Monoclinic CuBi2MnO6 from first principles

The starting structure is a calculated one from the Alexandria database (agm004987268).

Method
We optimised the atoms and lattice with plane-wave r2SCAN, keeping the symmetry. For comparison we relaxed it with the hybrid HSE06 and PBEsol.

Computing times, on virtual CPUs of a shared AMD EPYC server
Method | k-points | One run
r2SCAN | 7×7×7 | 3.4 min on 1 CPU
PBEsol | 7×7×7 | 2.1 min on 1 CPU
r2SCAN (second run) | 7×7×7 | 80 s on 1 CPU
HSE06 | 7×7×7 | 54 s on 12 CPUs
HISS | 7×7×7 | 52 s on 12 CPUs
PBEsol+DMFT (w2dynamics) | 8×8×8 | not given
One run is the wall time to compute the 10-atom cell from scratch, at fixed geometry with those k-points, plus any analysis of its bands, orbitals and charges, which differs between methods. DMFT's k-points and times are for primitive cells, which can have fewer atoms, and one run covers its bands and all the iterations of its loop.

Spin-orbit coupling is left out of the properties listed below, though the crystal holds Bi. The formation energy's elemental references include antiferromagnetic fcc Mn. Bulk CuBi2MnO6 was computed with parallel spins. At its relaxed geometry under PBEsol, the lower of two antiparallel starts ends about 25 meV per magnetic atom lower, so the moment, gap and stability given are not the ground state's.

Properties
Property | r2SCAN | HSE06 | PBEsol
Band gap (eV) | 0.67 | 1.99 | 0.00
Formation energy (eV/atom) | −1.354 | −1.127 | −1.235
Spin moment per atom (μB) | 0.40 | 0.40 | 0.39
Volume per atom (Å³) | 12.12 | 12.15 | 11.93

In r2SCAN the valence edge is mainly O p; the conduction edge is mainly Cu d and O p. The hybrid HISS in a DFT program disagrees on the band gap, giving 2.52 eV. Dynamical mean-field theory (PBEsol+DMFT in w2dynamics; U = 9.4 eV and J = 0.98 eV on Cu d; U = 6.8 eV and J = 0.76 eV on Mn d; a static U of 8 eV on O p) describes the paramagnet at 600 K. Such results depend on U and J, and a gap is typically 0.6 eV off. The paramagnet is an insulator, whose states are 31% Mn and Cu d just below the gap and 74% just above. It has a gap of about 1.9 eV and unscreened d moments of up to 3.0 μB.

Stability
At 0 K, r2SCAN finds it unstable in this magnetic order.

Structure
The crystal is monoclinic (C2/m). Its primitive cell in fractional coordinates:
a, b, c = 5.609, 5.609, 5.086 Å; α, β, γ = 111.28°, 111.28°, 56.2°
O 0.3085 0.3085 0.2068
O 0.6915 0.6915 0.7932
O 0.8181 0.3251 0.3063
O 0.1819 0.6749 0.6937
O 0.6749 0.1819 0.6937
O 0.3251 0.8181 0.3063
Mn 0.5 0.5 0.5
Cu 0 0 0
Bi 0.2476 0.2476 0.7273
Bi 0.7524 0.7524 0.2727